Relaxed structures from a DFT study of interstitial N in ZnSe (F-43m)

They can include metastable forms and reference structures, such as a clean host or a free molecule. Learned potentials proposed many of the starting structures, and made any amorphous part.

A periodic cell (NSe27Zn27, charge -3), relaxed in r2SCAN:
55
Lattice="-8.4998 0 8.4998 0 8.4998 8.4998 -8.4998 8.4998 0" pbc="T T T"
Zn -2.833 2.833 0.05
Zn -5.684 5.678 0.061
Zn -2.822 0.063 2.827
Zn -0.05 2.833 2.836
Zn -8.437 5.677 2.819
Zn -5.672 8.453 2.828
Se -4.248 4.241 4.253
Se -7.09 7.09 4.263
Se -9.898 9.898 4.271
Zn -5.676 0.067 5.676
Zn -8.453 2.837 5.665
Zn -5.674 5.677 5.676
Zn -0.063 5.676 5.684
Zn -2.829 8.452 5.673
Zn -11.324 11.327 5.679
Zn -8.508 8.489 5.779
Se -9.987 7 7.015
Se -7.037 9.947 7.039
Se -7.094 4.258 7.097
Se -4.261 7.088 7.098
Se -12.732 9.897 7.103
Se -9.899 12.725 7.104
Zn -2.816 5.676 8.443
Zn -8.501 0.017 8.499
Zn -5.669 2.832 8.451
Zn -8.498 5.785 8.505
Zn -11.222 8.491 8.494
Zn -5.778 8.488 8.513
Zn -8.5 11.218 8.501
Se -12.732 12.748 9.672
Se -9.904 4.257 9.909
Se -12.737 7.089 9.908
Se -15.58 9.916 9.923
Se -4.264 9.897 9.904
Se -7.099 12.726 9.902
Se -9.908 15.585 9.914
Se -7.002 6.993 10.001
Se -9.96 9.947 9.967
Zn -8.489 8.488 11.224
Zn -11.326 5.677 11.326
Zn -5.675 11.328 11.324
Zn -11.632 11.637 11.627
Zn -13.864 13.876 11.638
Se -9.906 7.089 12.74
Se -12.75 9.673 12.75
Se -7.099 9.901 12.735
Se -9.676 12.753 12.73
Se -15.828 12.746 12.774
N -12.751 12.744 12.754
Se -12.748 15.835 12.754
Zn -13.873 11.634 13.875
Zn -11.64 13.879 13.868
Se -9.921 9.918 15.578
Se -15.588 15.585 15.589
Se -12.769 12.75 15.831

A periodic cell (NSe27Zn27, charge -1), relaxed in r2SCAN:
55
Lattice="-8.4998 0 8.4998 0 8.4998 8.4998 -8.4998 8.4998 0" pbc="T T T"
Zn -2.71 0.201 2.771
Zn -5.687 2.841 2.847
Zn -0.039 2.799 2.797
Zn -2.857 5.668 2.846
Zn -5.699 8.488 2.856
Se -4.271 4.244 4.278
Se -7.106 7.055 4.28
Se -9.885 9.967 4.317
Zn -8.423 2.739 5.702
Zn -11.112 5.624 5.651
Zn -5.685 5.664 5.715
Zn -8.499 8.5 5.704
Zn -2.851 8.488 5.697
Zn -11.39 11.315 5.717
Zn -5.673 11.348 5.679
Zn -8.614 14.103 5.761
Se -12.815 9.82 7.037
Se -7.067 4.203 7.123
Se -4.251 7.054 7.137
Se -7.074 9.909 7.126
Se -9.874 7.075 7.153
Se -10.031 12.711 7.188
Zn -8.473 5.635 8.539
Zn -11.377 8.494 8.496
Zn -5.659 8.491 8.54
Zn -14.112 11.29 8.537
Zn -8.539 11.309 8.527
Zn -8.516 16.956 8.514
Zn -11.439 14.121 8.673
Se -9.947 4.237 9.916
Se -12.782 7.059 9.922
Se -7.113 7.093 9.939
Se -15.607 9.876 9.922
Se -9.981 9.901 9.931
Se -4.244 9.964 9.896
Se -7.074 12.722 9.896
Se -9.874 15.554 9.919
Se -12.912 12.746 10.033
Zn -8.538 8.523 11.34
Zn -11.399 11.372 11.331
Zn -8.497 14.117 11.342
Zn -6.072 5.901 11.776
Se -12.06 15.283 12.306
Se -7.058 9.876 12.739
Se -9.94 7.058 12.774
Se -12.774 9.888 12.778
Se -15.771 12.617 12.847
Se -9.794 12.583 12.757
N -13.707 15.27 13.238
Zn -14.225 16.838 14.125
Se -12.719 12.803 15.509
Se -9.924 9.892 15.608
Se -15.694 15.524 15.635
Zn -11.366 11.382 16.934
Zn -14.18 14.167 16.949

A periodic cell (NSe27Zn27, charge +1, atomic moments summing to 1.4 μB), relaxed in r2SCAN:
55
Lattice="-8.4998 0 8.4998 0 8.4998 8.4998 -8.4998 8.4998 0" pbc="T T T"
Zn -0.205 2.784 2.768
Zn -2.783 5.628 2.858
Zn -5.395 8.259 3.048
Se -4.257 4.25 4.239
Se -7.111 7.088 4.224
Se -9.975 9.861 4.246
Zn -2.783 2.873 5.616
Zn -5.682 5.681 5.629
Zn -5.743 11.358 5.633
Zn -8.518 8.522 5.669
Zn -2.825 8.473 5.672
Se -7.114 4.269 7.044
Se -9.934 7.069 7.047
Se -12.667 9.907 7.003
Se -4.274 7.08 7.061
Se -7.104 9.916 7.067
Se -9.903 12.76 7.073
Zn -5.381 3.116 8.2
Zn -8.514 5.707 8.486
Zn -2.827 5.695 8.455
Zn -11.289 8.504 8.489
Zn -5.687 8.514 8.482
Zn -8.503 11.346 8.491
Zn -2.933 11.38 8.451
Zn -5.729 14.204 8.484
Zn -0.261 8.566 8.56
Se -14.841 9.748 9.681
Se -9.962 4.262 9.836
Se -12.669 7.004 9.889
Se -7.102 7.09 9.896
Se -9.912 9.919 9.909
Se -4.277 9.919 9.895
Se -12.715 12.795 9.928
Se -7.092 12.751 9.911
N -16.572 9.897 9.969
Se -9.994 15.551 9.964
Zn -5.739 5.664 11.325
Zn -8.503 8.51 11.327
Zn -2.938 8.485 11.348
Zn -11.308 11.339 11.312
Zn -5.673 11.342 11.318
Zn -8.515 14.148 11.307
Se -9.905 7.08 12.748
Se -7.091 9.922 12.739
Se -15.668 12.676 12.653
Se -9.939 12.767 12.746
Se -12.717 9.945 12.781
Se -12.842 15.566 12.763
Zn -8.512 11.339 14.115
Zn -11.386 14.18 14.147
Zn -5.726 8.513 14.188
Zn -16.979 14.173 14.155
Se -9.981 9.981 15.539
Se -12.84 12.782 15.54
Se -15.673 15.66 15.646

A periodic cell (NSe27Zn27, charge -2, atomic moments summing to 0.7 μB), relaxed in r2SCAN:
55
Lattice="-8.4998 0 8.4998 0 8.4998 8.4998 -8.4998 8.4998 0" pbc="T T T"
Zn -2.83 2.838 0.026
Zn -5.7 5.671 0.042
Zn -2.808 0.105 2.812
Zn -0.02 2.837 2.836
Zn -8.467 5.67 2.805
Zn -5.695 8.416 2.81
Se -4.25 4.236 4.253
Se -7.104 7.061 4.265
Se -9.884 9.92 4.272
Zn -5.692 0.104 5.692
Zn -8.485 2.84 5.665
Zn -5.673 5.662 5.674
Zn -0.034 5.668 5.699
Zn -2.808 8.418 5.693
Zn -11.325 11.333 5.677
Zn -8.505 8.491 5.764
Se -9.984 7.009 7.018
Se -7.031 9.941 7.037
Se -7.097 4.247 7.094
Se -4.261 7.063 7.106
Se -12.73 9.917 7.114
Se -9.894 12.723 7.104
Zn -8.501 0.012 8.501
Zn -5.669 2.835 8.474
Zn -2.801 5.67 8.46
Zn -8.498 5.771 8.503
Zn -11.238 8.491 8.496
Zn -5.76 8.488 8.511
Zn -8.499 11.218 8.502
Se -12.717 12.74 9.746
Se -9.903 4.249 9.911
Se -12.737 7.064 9.9
Se -15.577 9.91 9.924
Se -4.266 9.92 9.89
Se -7.103 12.725 9.903
Se -9.915 15.592 9.918
Se -7.008 7.002 9.995
Se -9.963 9.941 9.97
Zn -8.491 8.489 11.242
Zn -11.328 5.663 11.331
Zn -5.676 11.333 11.326
Zn -11.63 11.546 11.617
Zn -13.883 13.977 11.608
Se -9.894 7.063 12.742
Se -7.114 9.922 12.736
Se -9.766 12.745 12.718
N -12.752 12.806 12.75
Se -12.75 9.655 12.751
Se -15.737 12.74 12.787
Se -12.748 15.878 12.753
Zn -13.872 11.546 13.884
Zn -11.622 13.978 13.891
Se -9.923 9.911 15.579
Se -15.583 15.592 15.587
Se -12.781 12.744 15.755

A periodic cell (NSe27Zn27, atomic moments summing to 0.7 μB), relaxed in r2SCAN:
55
Lattice="-8.4998 0 8.4998 0 8.4998 8.4998 -8.4998 8.4998 0" pbc="T T T"
Zn -0.123 2.725 2.725
Se -4.259 4.253 4.235
Se -7.068 7.137 4.181
Se -9.982 9.873 4.239
Zn -2.808 2.848 5.615
Zn -5.683 5.71 5.611
Zn -8.513 8.521 5.632
Zn -8.485 2.845 5.665
Zn -5.756 0.008 5.759
Se -9.907 7.076 7.048
Se -12.676 9.922 7.023
Se -7.062 4.279 7.063
Se -4.271 7.093 7.056
Se -7.109 9.921 7.062
Se -9.92 12.747 7.052
Zn -5.424 3.081 8.382
Zn -2.837 5.681 8.44
Zn -8.504 5.685 8.485
Zn -11.303 8.499 8.479
Zn -5.692 8.517 8.481
Zn -8.515 11.352 8.49
Zn -0.324 8.588 8.644
Se -14.841 9.623 9.446
Se -9.94 4.243 9.847
Se -12.65 6.986 9.887
Se -7.103 7.094 9.907
Se -9.921 9.924 9.913
Se -4.277 9.919 9.898
Se -7.096 12.756 9.909
N -16.582 9.838 9.987
Se -12.682 12.843 9.968
Se -10.039 15.51 9.979
Zn -11.279 5.617 11.334
Zn -5.724 5.678 11.346
Zn -8.512 8.517 11.336
Zn -5.681 11.344 11.323
Zn -11.3 11.36 11.339
Zn -8.501 14.174 11.321
Zn -13.933 8.417 11.395
Zn -2.943 8.474 11.366
Se -15.653 12.661 12.639
Se -9.915 7.072 12.74
Se -7.089 9.919 12.755
Se -12.713 9.957 12.779
Se -9.903 12.774 12.776
Se -12.851 15.58 12.806
Zn -14.224 11.362 14.131
Zn -16.971 14.144 14.127
Zn -11.329 8.49 14.151
Zn -11.373 14.183 14.16
Se -9.983 9.97 15.536
Se -12.836 12.787 15.551
Se -15.744 15.619 15.629
Zn -11.414 11.381 16.949
Zn -14.243 14.24 16.969

A periodic cell (NSe27Zn27, charge -1), relaxed in r2SCAN:
55
Lattice="-8.4998 0 8.4998 0 8.4998 8.4998 -8.4998 8.4998 0" pbc="T T T"
Zn -5.648 5.652 0.098
Zn -2.626 0.172 2.793
Zn -5.65 2.858 2.845
Zn -5.658 8.408 2.857
Se -7.132 7.025 4.25
Se -4.193 4.243 4.258
Se -9.741 9.975 4.293
Zn -5.62 0.161 5.623
Zn -5.649 5.665 5.649
Zn -11.263 11.343 5.671
Zn -8.583 8.346 5.761
Zn -5.63 10.919 6.075
Se -7.127 4.268 7.015
Se -10.094 6.936 6.987
Se -9.721 12.713 7.021
Se -4.188 7.073 7.053
Se -12.659 9.93 7.091
Se -7.201 9.668 7.31
Zn -11.099 14.22 8.322
Zn -5.617 2.904 8.375
Zn -8.545 5.755 8.408
Zn -16.85 8.546 8.486
Zn -11.158 8.487 8.497
Zn -11.195 2.839 8.564
Zn -5.575 8.406 8.598
Zn -8.561 11.232 8.648
Se -12.608 12.855 9.588
Se -12.673 7.063 9.944
Se -7.102 7.054 9.934
Se -15.422 9.949 9.908
Se -4.195 9.948 9.922
Se -9.819 15.644 9.861
Se -9.774 4.244 9.972
Se -10.06 9.977 10.037
Se -7.122 12.745 9.964
Zn -5.367 5.905 11.088
Zn -8.525 8.582 11.254
Zn -11.251 5.657 11.355
Zn -16.794 11.351 11.369
Zn -8.617 14.127 11.367
Zn -12.242 11.749 11.706
N -13.712 13.009 12.419
Se -7.13 9.986 12.735
Se -10.139 12.751 12.697
Se -12.65 15.915 12.657
Se -9.766 7.03 12.763
Se -12.794 9.732 12.897
Se -15.356 12.435 13.089
Zn -12.236 13.755 13.685
Zn -8.621 11.432 14.078
Zn -11.18 8.434 14.18
Zn -16.778 14.168 14.179
Se -9.839 9.914 15.595
Se -15.416 15.622 15.581
Se -12.808 12.607 15.748

A periodic cell (NSe27Zn27, charge -1), relaxed in r2SCAN:
55
Lattice="-8.4998 0 8.4998 0 8.4998 8.4998 -8.4998 8.4998 0" pbc="T T T"
Zn -8.508 8.546 0.116
Zn -2.905 5.694 2.798
Zn -5.78 8.529 2.816
Zn -0.222 3.186 3.083
Se -9.577 9.168 3.861
Se -4.256 4.215 4.201
Se -6.984 6.902 4.228
N -9.739 10.898 4.48
Zn -2.693 2.877 5.553
Zn -5.723 11.296 5.65
Zn -5.673 0.022 5.693
Zn -5.612 5.561 5.666
Zn -8.459 8.213 5.701
Zn -2.86 8.485 5.664
Se -7.159 9.836 7.013
Se -12.683 9.946 7.003
Se -7.078 4.202 7.088
Se -9.971 6.991 7.138
Se -4.277 7.054 7.078
Se -9.899 12.794 7.099
Zn -8.538 11.304 8.439
Zn -8.497 5.624 8.495
Zn -2.856 5.619 8.466
Zn -11.373 8.512 8.477
Zn -5.716 8.501 8.455
Zn -14.17 11.238 8.495
Zn -2.859 11.297 8.504
Zn -5.693 14.166 8.494
Se -9.989 4.293 9.862
Se -12.811 7.124 9.899
Se -7.105 7.068 9.897
Se -9.94 9.901 9.907
Se -4.279 9.858 9.909
Se -12.773 12.718 9.895
Se -7.094 12.682 9.871
Se -9.932 15.458 9.854
Se -15.657 10.035 9.991
Zn -5.663 5.669 11.296
Zn -2.969 8.315 11.265
Zn -8.53 8.485 11.325
Zn -11.372 11.322 11.329
Zn -5.681 11.313 11.32
Zn -8.497 14.11 11.302
Se -9.942 7.063 12.742
Se -12.784 9.886 12.745
Se -7.107 9.891 12.744
Se -9.938 12.716 12.749
Se -15.506 12.863 12.804
Se -12.82 15.522 12.787
Zn -8.521 11.315 14.177
Zn -11.373 14.119 14.173
Zn -16.983 14.219 14.211
Se -9.934 9.882 15.596
Se -12.798 12.695 15.596
Se -15.594 15.645 15.639

A periodic cell (NSe27Zn27, charge -2, atomic moments summing to 0.7 μB), relaxed in r2SCAN:
55
Lattice="-8.4998 0 8.4998 0 8.4998 8.4998 -8.4998 8.4998 0" pbc="T T T"
Zn -2.834 2.831 0.006
Zn -5.665 5.618 0.09
Zn -8.513 8.531 0.107
Zn -2.923 5.619 2.835
Zn -11.226 8.529 2.823
Zn -5.67 8.507 2.844
Se -4.262 4.179 4.27
Se -7.079 7.053 4.254
Se -9.879 9.955 4.262
Zn -11.246 5.622 5.669
Zn -5.663 5.636 5.672
Zn -8.49 8.505 5.664
Zn -2.936 8.532 5.688
Zn -11.332 11.313 5.777
Se -12.806 9.813 7.026
Se -9.873 12.776 7.05
Se -7.065 4.182 7.076
Se -4.245 7.041 7.095
Se -9.91 7.081 7.079
Se -7.086 9.956 7.055
Zn -8.5 5.622 8.413
Zn -5.649 8.532 8.403
Zn -11.331 8.562 8.506
Zn -14.058 11.311 8.502
Zn -8.603 11.31 8.508
Zn -11.332 14.055 8.505
Se -7.073 7.077 9.64
Se -9.923 4.26 9.911
Se -12.755 7.079 9.927
Se -4.234 9.885 9.913
Se -7.092 12.677 9.939
Se -9.912 15.54 9.919
Se -9.847 9.808 9.989
Se -15.575 9.956 9.956
Se -12.788 12.774 9.963
Zn -11.328 11.312 11.233
Zn -8.486 2.886 11.35
Zn -5.661 11.297 11.338
Zn -8.498 14.131 11.338
Zn -8.314 8.175 11.525
Zn -5.887 6.084 11.554
Se -9.898 12.678 12.746
Se -12.474 15.582 12.748
Se -10.2 7.077 12.762
N -7.093 7.153 12.752
Se -12.779 9.957 12.75
Se -7.081 9.981 12.757
Se -15.586 12.736 12.754
Zn -8.288 6.087 13.958
Zn -5.856 8.176 13.98
Zn -8.498 11.3 14.179
Zn -14.18 11.387 14.154
Se -9.928 9.888 15.603
Se -12.738 12.757 15.595
Se -15.585 15.58 15.867

A periodic cell (NSe64Zn64, charge -1), relaxed in r2SCAN:
129
Lattice="-11.333 0 11.333 0 11.333 11.333 -11.333 11.333 0" pbc="T T T"
Zn -2.844 2.846 0.003
Zn -5.669 2.85 2.824
Zn -14.117 11.343 2.81
Se -4.245 4.255 4.243
Se -7.081 7.081 4.241
Se -9.911 9.918 4.242
Se -12.723 12.768 4.235
Zn -5.499 0.148 5.617
Zn -2.796 2.866 5.648
Zn -0.059 5.608 5.646
Zn -14.129 8.494 5.647
Zn -8.513 2.842 5.672
Zn -5.664 5.669 5.663
Zn -8.497 8.502 5.66
Zn -11.325 11.346 5.659
Se -7.081 4.252 7.082
Se -9.91 7.079 7.08
Se -4.252 7.081 7.087
Se -12.729 9.92 7.082
Se -7.079 9.913 7.085
Se -15.492 12.834 7.112
Se -9.904 12.752 7.086
Se -12.766 15.566 7.111
Zn -11.331 2.834 8.502
Zn -5.691 2.816 8.508
Zn -14.085 5.604 8.508
Zn -8.495 5.668 8.504
Zn -2.865 5.652 8.517
Zn -16.724 8.448 8.543
Zn -11.325 8.498 8.504
Zn -5.666 8.501 8.511
Zn -14.13 11.347 8.506
Zn -8.491 11.336 8.507
Zn -11.306 14.178 8.512
Zn -11.379 19.807 8.55
Se -18.462 12.653 9.812
Se -9.902 4.236 9.915
Se -12.718 7.065 9.931
Se -7.082 7.082 9.93
Se -9.903 9.911 9.926
Se -4.249 9.92 9.926
Se -12.714 12.76 9.935
Se -7.075 12.752 9.924
Se -15.614 15.57 9.935
Se -9.894 15.602 9.922
Se -15.482 9.942 9.991
Se -12.814 18.395 9.959
Zn -11.297 5.659 11.344
Zn -17.025 11.337 11.295
Zn -5.66 11.337 11.349
Zn -19.8 14.109 11.277
Zn -14.17 14.164 11.332
Zn -8.498 14.176 11.336
Zn -11.338 17.003 11.333
Zn -14.113 8.489 11.369
Zn -8.492 8.502 11.363
Zn -11.308 11.335 11.351
Zn -0.043 11.333 11.355
Zn -17.008 16.998 11.368
Zn -14.21 19.823 11.375
Se -12.742 4.25 12.746
Se -15.585 7.08 12.735
Se -18.42 9.915 12.732
Se -21.246 12.745 12.73
Se -15.606 12.746 12.733
Se -18.441 15.557 12.737
Se -12.755 15.581 12.749
Se -7.065 15.601 12.727
Se -9.891 18.42 12.719
Se -9.897 7.065 12.768
Se -12.73 9.92 12.765
Se -7.064 9.913 12.776
Se -9.894 12.756 12.766
Se -4.239 12.757 12.758
Se -15.631 18.425 12.801
Se -12.754 21.234 12.753
Zn -14.175 5.666 14.144
Zn -17.001 8.503 14.149
Zn -14.181 11.336 14.149
Zn -22.633 14.176 14.148
Zn -8.496 17.004 14.142
Zn -11.306 19.827 14.142
Zn -11.338 8.473 14.159
Zn -19.831 11.339 14.152
Zn -8.469 11.332 14.185
Zn -17.001 14.176 14.159
Zn -11.339 14.167 14.165
Zn -19.77 17.025 14.215
Zn -14.176 17.001 14.166
Zn -17.049 19.824 14.289
Se -9.996 9.963 15.521
Se -15.488 21.266 15.534
Se -12.769 7.069 15.573
Se -15.587 9.914 15.578
Se -18.42 12.754 15.582
Se -12.796 12.776 15.567
Se -7.065 12.771 15.594
Se -21.247 15.583 15.573
Se -15.618 15.61 15.583
Se -9.904 15.586 15.563
Se -12.716 18.405 15.557
Se -18.543 18.497 15.688
Zn -14.163 8.506 17.002
Zn -17.002 11.339 16.995
Zn -11.366 11.379 16.982
Zn -19.83 14.188 17.004
Zn -14.206 14.192 16.991
Zn -11.321 16.995 16.986
Zn -17.044 17.085 16.979
Zn -8.897 8.708 17.265
Se -17.72 20.947 18.076
Se -12.75 9.918 18.416
Se -15.589 12.751 18.42
Se -9.961 12.792 18.394
Se -18.409 15.603 18.414
Se -12.717 15.551 18.394
Se -15.435 18.305 18.396
Se -21.413 18.303 18.463
N -19.465 21.037 18.695
Zn -8.614 11.209 19.715
Zn -14.159 11.338 19.834
Zn -17.002 14.185 19.83
Zn -19.822 17.045 19.814
Se -15.579 15.59 21.249
Se -18.378 18.482 21.183
Se -12.762 12.765 21.257
Se -21.36 21.25 21.304
Zn -17.025 17.043 22.615
Zn -19.84 19.872 22.599

A periodic cell (NSe64Zn64, charge +1, atomic moments summing to 1.4 μB), relaxed in r2SCAN:
129
Lattice="-11.333 0 11.333 0 11.333 11.333 -11.333 11.333 0" pbc="T T T"
Zn -5.669 2.835 2.831
Zn -0.206 2.788 2.793
Zn -8.493 5.663 2.835
Zn -2.832 5.672 2.843
Zn -5.587 8.443 2.86
Zn -8.198 11.065 3.085
Se -4.246 4.249 4.249
Se -7.075 7.084 4.25
Se -9.929 9.905 4.252
Se -12.804 12.7 4.281
Zn -8.494 2.839 5.662
Zn -2.837 2.844 5.675
Zn -11.33 5.667 5.663
Zn -5.656 5.672 5.666
Zn -8.491 8.49 5.672
Zn -11.332 11.342 5.689
Zn -5.616 11.304 5.701
Zn -8.539 14.17 5.651
Se -7.073 4.252 7.08
Se -9.912 7.087 7.076
Se -4.236 7.082 7.082
Se -12.746 9.905 7.076
Se -7.079 9.911 7.08
Se -15.565 12.73 7.064
Se -9.913 12.748 7.082
Se -12.731 15.58 7.071
Zn -5.59 2.861 8.443
Zn -8.486 5.69 8.474
Zn -11.329 8.502 8.496
Zn -5.659 8.498 8.492
Zn -14.15 11.331 8.497
Zn -8.497 11.33 8.498
Zn -2.845 11.319 8.481
Zn -11.329 14.17 8.5
Zn -5.702 14.169 8.48
Zn -14.129 17.013 8.486
Se -18.323 12.737 9.848
Se -9.929 4.269 9.892
Se -12.747 7.078 9.901
Se -7.077 7.083 9.91
Se -15.569 9.899 9.901
Se -9.913 9.911 9.909
Se -4.249 9.914 9.913
Se -12.741 12.747 9.911
Se -7.088 12.746 9.911
Se -15.548 15.596 9.904
Se -9.915 15.584 9.912
Se -12.733 18.425 9.918
Zn -8.19 3.116 11.044
Zn -11.33 5.7 11.338
Zn -5.616 5.706 11.305
Zn -14.15 8.499 11.328
Zn -8.496 8.503 11.326
Zn -2.85 8.48 11.318
Zn -16.934 11.33 11.329
Zn -11.326 11.332 11.329
Zn -5.672 11.333 11.329
Zn -14.143 14.174 11.325
Zn -8.506 14.166 11.328
Zn -2.9 14.201 11.302
Zn -11.33 16.996 11.329
Zn -5.702 17.014 11.326
Zn -8.535 19.85 11.328
Zn -0.25 11.38 11.387
Se -20.491 12.623 12.6
Se -12.793 4.278 12.698
Se -15.561 7.06 12.728
Se -9.911 7.085 12.748
Se -18.32 9.84 12.734
Se -12.741 9.911 12.746
Se -7.087 9.912 12.745
Se -15.552 12.746 12.75
Se -9.918 12.748 12.747
Se -4.253 12.748 12.746
Se -7.088 15.58 12.747
Se -9.91 18.41 12.748
N -22.229 12.741 12.789
Se -18.348 15.63 12.766
Se -12.743 15.586 12.752
Se -15.58 18.42 12.761
Se -12.813 21.204 12.802
Zn -8.539 5.652 14.166
Zn -11.329 8.503 14.168
Zn -5.704 8.483 14.168
Zn -14.141 11.325 14.173
Zn -8.505 11.332 14.163
Zn -2.905 11.304 14.199
Zn -16.948 14.161 14.16
Zn -11.328 14.167 14.166
Zn -14.159 16.997 14.166
Zn -11.331 19.798 14.159
Se -21.296 15.486 15.486
Se -12.729 7.068 15.579
Se -15.547 9.901 15.596
Se -9.915 9.913 15.584
Se -7.088 12.75 15.58
Se -18.35 12.766 15.631
Se -12.744 12.751 15.587
Se -15.579 15.586 15.587
Se -9.915 15.585 15.584
Se -18.451 18.389 15.579
Se -12.752 18.413 15.59
Se -15.635 21.217 15.611
Zn -14.128 8.485 17.012
Zn -8.512 8.491 17.003
Zn -11.33 11.331 16.994
Zn -5.704 11.329 17.013
Zn -14.16 14.169 16.996
Zn -22.642 16.964 16.963
Zn -17.017 16.996 16.994
Zn -14.179 19.826 17.004
Se -12.733 9.916 18.426
Se -9.91 12.746 18.413
Se -15.58 12.759 18.42
Se -18.448 15.578 18.389
Se -12.752 15.591 18.413
Se -21.266 18.411 18.413
Se -15.604 18.411 18.412
Se -18.452 21.246 18.438
Zn -11.328 14.164 19.793
Zn -19.844 17.004 19.822
Zn -14.18 17.005 19.824
Zn -17.016 19.831 19.829
Zn -8.535 11.332 19.853
Zn -22.644 19.862 19.862
Se -12.805 12.803 21.207
Se -15.633 15.608 21.217
Se -18.449 18.435 21.246
Se -21.308 21.338 21.341

A periodic cell (NSe64Zn64, atomic moments summing to 0.7 μB), relaxed in r2SCAN:
129
Lattice="-11.333 0 11.333 0 11.333 11.333 -11.333 11.333 0" pbc="T T T"
Zn -0.142 2.741 2.738
Zn -2.835 5.661 2.828
Se -4.258 4.246 4.243
Se -7.081 7.081 4.241
Se -9.899 9.952 4.209
Se -12.81 12.71 4.273
Zn -8.503 8.515 5.637
Zn -8.534 14.169 5.642
Zn -2.851 2.825 5.663
Zn -11.33 5.662 5.672
Zn -5.672 5.667 5.659
Zn -11.334 11.34 5.655
Se -7.081 4.248 7.077
Se -9.906 7.093 7.066
Se -4.245 7.08 7.07
Se -12.738 9.907 7.069
Se -7.086 9.918 7.066
Se -15.577 12.724 7.066
Se -9.918 12.743 7.073
Se -12.74 15.565 7.056
Zn -11.31 2.826 8.502
Zn -5.613 2.844 8.451
Zn -8.497 5.677 8.482
Zn -2.811 5.665 8.469
Zn -11.328 8.499 8.489
Zn -5.674 8.498 8.476
Zn -14.152 11.325 8.488
Zn -8.5 11.333 8.491
Zn -2.845 11.313 8.474
Zn -11.333 14.164 8.491
Zn -5.692 14.164 8.477
Zn -8.51 17.002 8.491
Zn -19.894 11.328 8.585
Se -9.897 4.255 9.922
Se -12.738 7.078 9.902
Se -7.083 7.087 9.907
Se -15.564 9.899 9.896
Se -9.916 9.914 9.907
Se -4.266 9.91 9.899
Se -12.746 12.745 9.908
Se -7.088 12.745 9.909
Se -18.332 12.759 9.858
Se -15.559 15.589 9.896
Se -9.92 15.577 9.911
Se -12.75 18.401 9.903
Zn -8.249 3.05 11.229
Zn -11.332 5.674 11.332
Zn -5.617 5.708 11.303
Zn -14.152 8.495 11.322
Zn -8.502 8.503 11.326
Zn -2.87 8.46 11.296
Zn -16.96 11.327 11.315
Zn -11.332 11.331 11.325
Zn -5.671 11.332 11.329
Zn -14.156 14.17 11.324
Zn -8.506 14.163 11.326
Zn -11.335 16.998 11.329
Zn -5.705 17.013 11.321
Zn -0.326 11.402 11.462
Se -20.514 12.444 12.356
Se -12.795 4.272 12.704
Se -15.563 7.055 12.721
Se -9.918 7.084 12.744
Se -18.311 9.831 12.732
Se -12.744 9.911 12.745
Se -7.09 9.913 12.747
Se -15.565 12.745 12.745
Se -9.92 12.743 12.745
Se -4.254 12.743 12.746
Se -7.092 15.578 12.747
Se -9.916 18.416 12.744
N -22.277 12.7 12.793
Se -12.747 15.58 12.75
Se -18.318 15.673 12.792
Se -15.582 18.418 12.763
Se -12.867 21.155 12.807
Zn -8.532 5.661 14.172
Zn -16.929 8.445 14.174
Zn -11.332 8.5 14.166
Zn -5.701 8.484 14.172
Zn -14.152 11.331 14.168
Zn -8.508 11.33 14.166
Zn -16.955 14.169 14.17
Zn -11.329 14.165 14.164
Zn -5.672 14.16 14.161
Zn -14.152 17.003 14.171
Zn -8.506 16.998 14.162
Zn -11.325 19.824 14.163
Zn -14.234 22.631 14.207
Zn -19.587 11.229 14.276
Se -21.293 15.478 15.471
Se -12.735 7.06 15.57
Se -15.553 9.903 15.587
Se -9.919 9.912 15.586
Se -12.74 12.747 15.586
Se -7.092 12.744 15.584
Se -18.344 12.775 15.637
Se -15.56 15.588 15.6
Se -9.918 15.578 15.585
Se -18.448 18.401 15.596
Se -12.74 18.415 15.596
Se -15.644 21.219 15.624
Zn -22.643 16.942 16.942
Zn -14.136 8.485 16.999
Zn -16.955 11.32 17.019
Zn -11.331 11.331 17.006
Zn -5.72 11.318 17.032
Zn -14.143 14.168 17.008
Zn -8.503 14.161 17.002
Zn -17.008 16.996 17
Zn -19.847 19.831 17.021
Zn -14.175 19.827 17.004
Se -12.741 9.906 18.416
Se -9.913 12.742 18.426
Se -15.573 12.755 18.419
Se -18.445 15.577 18.394
Se -12.735 15.583 18.433
Se -21.272 18.387 18.396
Se -15.595 18.412 18.418
Se -18.469 21.252 18.465
Zn -14.173 17.002 19.83
Zn -22.643 19.836 19.846
Zn -17.019 19.829 19.833
Se -12.824 12.793 21.193
Se -15.632 15.603 21.218
Se -18.456 18.434 21.249
Se -21.376 21.303 21.322
Zn -14.221 14.197 22.633
Zn -19.884 19.887 22.647

A periodic cell (NSe27Zn27, charge -1), relaxed in r2SCAN:
55
Lattice="-8.4998 0 8.4998 0 8.4998 8.4998 -8.4998 8.4998 0" pbc="T T T"
Zn -2.884 0.103 2.918
Zn -5.693 2.955 2.872
Zn -8.556 5.73 2.887
Se -9.897 9.969 4.244
Se -4.263 4.35 4.284
Se -7.091 7.118 4.254
Zn -2.826 2.895 5.613
Zn -5.664 0.037 5.678
Zn -5.731 5.727 5.74
Zn -8.498 8.536 5.66
Zn -2.266 7.424 6.242
Se -9.644 12.765 6.72
Se -7.16 10.049 7.04
Se -7.139 4.197 7.068
Se -9.92 7.098 7.066
Se -12.722 9.966 7.053
Se -4.545 7.241 7.187
N -1.861 5.83 7.28
Zn -2.838 11.232 8.441
Zn -5.702 2.822 8.487
Zn -14.136 5.688 8.467
Zn -8.514 5.667 8.478
Zn -11.32 8.542 8.482
Zn -5.842 8.699 8.546
Zn -8.519 11.493 8.483
Zn -8.562 16.897 8.515
Zn -3.116 5.88 8.693
Se -9.92 4.182 9.848
Se -12.717 7.092 9.889
Se -7.126 7.114 9.897
Se -15.562 9.824 9.869
Se -9.918 10.003 9.863
Se -12.749 12.687 9.912
Se -7.104 12.846 9.932
Se -4.314 9.989 9.969
Se -9.993 15.676 10.089
Zn -8.461 2.795 11.241
Zn -5.611 5.716 11.224
Zn -11.307 5.645 11.267
Zn -8.501 8.602 11.273
Zn -14.089 8.564 11.381
Zn -11.402 11.27 11.408
Se -9.763 6.994 12.584
Se -15.373 12.624 12.557
Se -7.08 9.949 12.746
Se -12.585 9.739 12.834
Se -9.937 12.725 12.764
Se -12.774 15.592 12.759
Zn -16.668 14.139 13.851
Zn -14.028 11.219 14.069
Zn -8.586 11.246 14.193
Zn -11.344 14.164 14.162
Se -9.972 9.732 15.543
Se -15.558 15.56 15.532
Se -12.743 12.712 15.566
